Computed properties of NaLi2YAs2 (P-3m1)

The starting structure is a calculated one, made by putting other elements into a structure from the Materials Project or the Crystallography Open Database and relaxing it with the learned potential PET-OMat.

How was it computed?
We optimised the atoms and lattice with plane-wave r2SCAN in VASP, keeping the symmetry. For comparison we relaxed it with the hybrid HSE06 (VASP).

Computing times, on virtual CPUs of a shared Intel Xeon server
Method | k-points | One run
r2SCAN (VASP) | 9×9×5 | 2.7 min on 1 CPU
SCAN (VASP) | 9×9×5 | 3.3 min on 1 CPU
TASK (VASP) | 9×9×5 | 11 min on 1 CPU
HSE06 (VASP) | 5×5×3 | 3.1 min on 16 CPUs
r2SCAN0 (VASP) | 5×5×3 | 5.3 min on 16 CPUs
One run is the wall time to compute the 6-atom cell from scratch, at fixed geometry with those k-points, plus any analysis of its bands, orbitals and charges, which differs between methods. Semilocal runs correct the energies, forces and stresses of HSE06 (VASP) and r2SCAN0 (VASP) for a coarse k-mesh, and a single run's time leaves them out.

A mobility here is the drift mobility that phonons alone allow, with no impurities, defects or alloy disorder; a Hall mobility can be 0.6 to 2 times that. It is from the Boltzmann equation at the r2SCAN geometry, with bands fitted to a separate HSE06 run and spin–orbit coupling added. The phonons and couplings are PBEsol's, as the program for them takes no meta-GGA. The phonons are adjusted to match the speeds of sound and zone-centre vibrations of r2SCAN (VASP), and PBEsol's permittivity is lowered by a rule tuned to measured ones. In tests with r2SCAN the mobility was 0.7 to 1.2 times the highest measured one for the purest crystals (Si, Ge, GaAs and InP). Across 33 crystals this ratio was typically 1.3, as it was with PBEsol, and between 0.8 and 5 in four cases out of five. A change of under about 10% can be numerical. The HSE06 k-mesh is coarse, which can put its gap about 0.05 eV off.

Where are the atoms?
{"space_group": "P-3m1 (No. 164)", "abc_angstrom": [4.292, 4.292, 7.176], "angles": [90, 90, 120], "sites": [["Li", "2d", 0.3333, 0.6667, 0.1877], ["Na", "1a", 0, 0, 0], ["As", "2d", 0.6667, 0.3333, 0.2639], ["Y", "1b", 0, 0, 0.5]]}

What does the calculation predict?
Band gap (eV): r2SCAN gives 0.68, HSE06 gives 0.90
Formation energy (eV/atom): r2SCAN gives −1.114, HSE06 gives −1.072
Volume per atom (Å³): r2SCAN gives 19.08, HSE06 gives 19.01
Electron mobility at 300 K (mean over directions), in cm²/(V s): r2SCAN gives 60.1

In r2SCAN the gap is indirect; the valence edge is mainly As p; the conduction edge is mainly Y d. r2SCAN0 typically makes a semiconductor's gap 0.7 eV too wide. The hybrid r2SCAN0 in the program VASP disagrees on the band gap, giving 1.74 eV. LDA in the program VASP disagrees on the band gap, giving 0.15 eV.

What is known of its stability?
At 0 K, r2SCAN finds no imaginary vibration at the zone centre.